Relaxed structures: AgZn2AlS4

In AgZn2AlS4, one Zn atom in 8 was replaced by Ga, Cd or Au. All runs used one cell of 32 atoms, in which the atoms and the lattice relaxed.

AgZn2AlS4 (I-42m), relaxed in r2SCAN+rVV10:
{"group": "I-42m", "cell": {"a": 5.517, "c": 10.587}, "sites": [["Ag", "2a", 0, 0, 0], ["Al", "2b", 0, 0, 0.5], ["S", "8i", 0.2297, 0.2297, 0.629], ["Zn", "4d", 0, 0.5, 0.25]]}

Ga substituting for Zn in AgZn2AlS4 (I-42m), 1 in 8, relaxed in r2SCAN:
{"group": "I-4", "cell": {"a": 7.882, "c": 21.281}, "sites": [["Ag", "8g", 0.2478, 0.7502, 0.3753], ["Al", "8g", 0.2446, 0.7475, 0.1237], ["Ga", "2d", 0, 0.5, 0.75], ["S", "8g", 0.0182, 0.7472, 0.0587], ["S", "8g", 0.0212, 0.2395, 0.8133], ["S", "8g", 0.022, 0.2508, 0.3106], ["S", "8g", 0.0227, 0.7518, 0.5614], ["Zn", "2a", 0, 0, 0], ["Zn", "2b", 0, 0, 0.5], ["Zn", "2c", 0, 0.5, 0.25], ["Zn", "4e", 0, 0, 0.2508], ["Zn", "4f", 0, 0.5, 0.5024]]}

Ga substituting for Zn in AgZn2AlS4 (I-42m), 1 in 8, relaxed in PBEsol:
{"group": "I-4", "cell": {"a": 7.788, "c": 21.321}, "sites": [["Ag", "8g", 0.2479, 0.7511, 0.3751], ["Al", "8g", 0.244, 0.7475, 0.1236], ["Ga", "2d", 0, 0.5, 0.75], ["S", "8g", 0.0139, 0.7472, 0.059], ["S", "8g", 0.018, 0.2399, 0.8133], ["S", "8g", 0.0186, 0.251, 0.3107], ["S", "8g", 0.0197, 0.7519, 0.5616], ["Zn", "2a", 0, 0, 0], ["Zn", "2b", 0, 0, 0.5], ["Zn", "2c", 0, 0.5, 0.25], ["Zn", "4e", 0, 0, 0.2511], ["Zn", "4f", 0, 0.5, 0.5025]]}

Ga substituting for Zn in AgZn2AlS4 (I-42m), 1 in 8, relaxed in r2SCAN+rVV10:
{"group": "I-4", "cell": {"a": 7.851, "c": 21.185}, "sites": [["Ag", "8g", 0.248, 0.7505, 0.3752], ["Al", "8g", 0.2443, 0.7476, 0.1237], ["Ga", "2d", 0, 0.5, 0.75], ["S", "8g", 0.0174, 0.7472, 0.0587], ["S", "8g", 0.0207, 0.2396, 0.8131], ["S", "8g", 0.0214, 0.251, 0.3105], ["S", "8g", 0.0224, 0.7519, 0.5615], ["Zn", "2a", 0, 0, 0], ["Zn", "2b", 0, 0, 0.5], ["Zn", "2c", 0, 0.5, 0.25], ["Zn", "4e", 0, 0, 0.251], ["Zn", "4f", 0, 0.5, 0.5026]]}

Cd substituting for Zn in AgZn2AlS4 (I-42m), 1 in 8, relaxed in r2SCAN:
{"group": "I-4", "cell": {"a": 7.887, "c": 21.317}, "sites": [["Ag", "8g", 0.2426, 0.7489, 0.3765], ["Al", "8g", 0.2453, 0.7471, 0.1235], ["Cd", "2d", 0, 0.5, 0.75], ["S", "8g", 0.0196, 0.2356, 0.8159], ["S", "8g", 0.0198, 0.7465, 0.0583], ["S", "8g", 0.0223, 0.7522, 0.5614], ["S", "8g", 0.0228, 0.2501, 0.3101], ["Zn", "2a", 0, 0, 0], ["Zn", "2b", 0, 0, 0.5], ["Zn", "2c", 0, 0.5, 0.25], ["Zn", "4e", 0, 0, 0.2497], ["Zn", "4f", 0, 0.5, 0.5028]]}

Cd substituting for Zn in AgZn2AlS4 (I-42m), 1 in 8, relaxed in PBEsol:
{"group": "I-4", "cell": {"a": 7.795, "c": 21.341}, "sites": [["Ag", "8g", 0.2423, 0.7484, 0.3765], ["Al", "8g", 0.2456, 0.747, 0.1236], ["Cd", "2d", 0, 0.5, 0.75], ["S", "8g", 0.016, 0.236, 0.816], ["S", "8g", 0.0167, 0.7466, 0.0585], ["S", "8g", 0.0187, 0.7522, 0.5615], ["S", "8g", 0.0194, 0.25, 0.3102], ["Zn", "2a", 0, 0, 0], ["Zn", "2b", 0, 0, 0.5], ["Zn", "2c", 0, 0.5, 0.25], ["Zn", "4e", 0, 0, 0.2497], ["Zn", "4f", 0, 0.5, 0.5029]]}

Cd substituting for Zn in AgZn2AlS4 (I-42m), 1 in 8, relaxed in r2SCAN+rVV10:
{"group": "I-4", "cell": {"a": 7.855, "c": 21.227}, "sites": [["Ag", "8g", 0.2422, 0.7488, 0.3765], ["Al", "8g", 0.2452, 0.7471, 0.1235], ["Cd", "2d", 0, 0.5, 0.75], ["S", "8g", 0.0188, 0.2355, 0.8159], ["S", "8g", 0.0193, 0.7464, 0.0582], ["S", "8g", 0.0217, 0.7523, 0.5614], ["S", "8g", 0.0225, 0.2501, 0.31], ["Zn", "2a", 0, 0, 0], ["Zn", "2b", 0, 0, 0.5], ["Zn", "2c", 0, 0.5, 0.25], ["Zn", "4e", 0, 0, 0.2498], ["Zn", "4f", 0, 0.5, 0.503]]}

Au substituting for Zn in AgZn2AlS4 (I-42m), 1 in 8, spin-polarized, relaxed in r2SCAN:
{"group": "I-4", "cell": {"a": 7.909, "c": 21.045}, "sites": [["Ag", "8g", 0.2476, 0.7507, 0.8756], ["Al", "8g", 0.2463, 0.749, 0.1251], ["Au", "2d", 0, 0.5, 0.75], ["S", "8g", 0.0197, 0.251, 0.3111], ["S", "8g", 0.0198, 0.7483, 0.0593], ["S", "8g", 0.0208, 0.2371, 0.8122], ["S", "8g", 0.0229, 0.7509, 0.5613], ["Zn", "2a", 0, 0, 0], ["Zn", "2b", 0, 0, 0.5], ["Zn", "2c", 0, 0.5, 0.25], ["Zn", "4e", 0, 0, 0.2512], ["Zn", "4f", 0, 0.5, 0.5018]]}

Au substituting for Zn in AgZn2AlS4 (I-42m), 1 in 8, spin-polarized, relaxed in PBEsol:
{"group": "I-4", "cell": {"a": 7.769, "c": 21.32}, "sites": [["Ag", "8g", 0.246, 0.7476, 0.3763], ["Al", "8g", 0.2472, 0.75, 0.1249], ["Au", "2d", 0, 0.5, 0.75], ["S", "8g", 0.0138, 0.2398, 0.814], ["S", "8g", 0.0176, 0.7476, 0.0591], ["S", "8g", 0.0184, 0.7515, 0.5615], ["S", "8g", 0.0185, 0.2499, 0.3104], ["Zn", "2a", 0, 0, 0], ["Zn", "2b", 0, 0, 0.5], ["Zn", "2c", 0, 0.5, 0.25], ["Zn", "4e", 0, 0, 0.2495], ["Zn", "4f", 0, 0.5, 0.5022]]}

Au substituting for Zn in AgZn2AlS4 (I-42m), 1 in 8, spin-polarized, relaxed in r2SCAN+rVV10:
{"group": "I-4", "cell": {"a": 7.878, "c": 20.946}, "sites": [["Ag", "8g", 0.2476, 0.7506, 0.8757], ["Al", "8g", 0.2462, 0.749, 0.1251], ["Au", "2d", 0, 0.5, 0.75], ["S", "8g", 0.0191, 0.2511, 0.3111], ["S", "8g", 0.0192, 0.7483, 0.0593], ["S", "8g", 0.0202, 0.2369, 0.8122], ["S", "8g", 0.0224, 0.7509, 0.5613], ["Zn", "2a", 0, 0, 0], ["Zn", "2b", 0, 0, 0.5], ["Zn", "2c", 0, 0.5, 0.25], ["Zn", "4e", 0, 0, 0.2514], ["Zn", "4f", 0, 0.5, 0.5019]]}
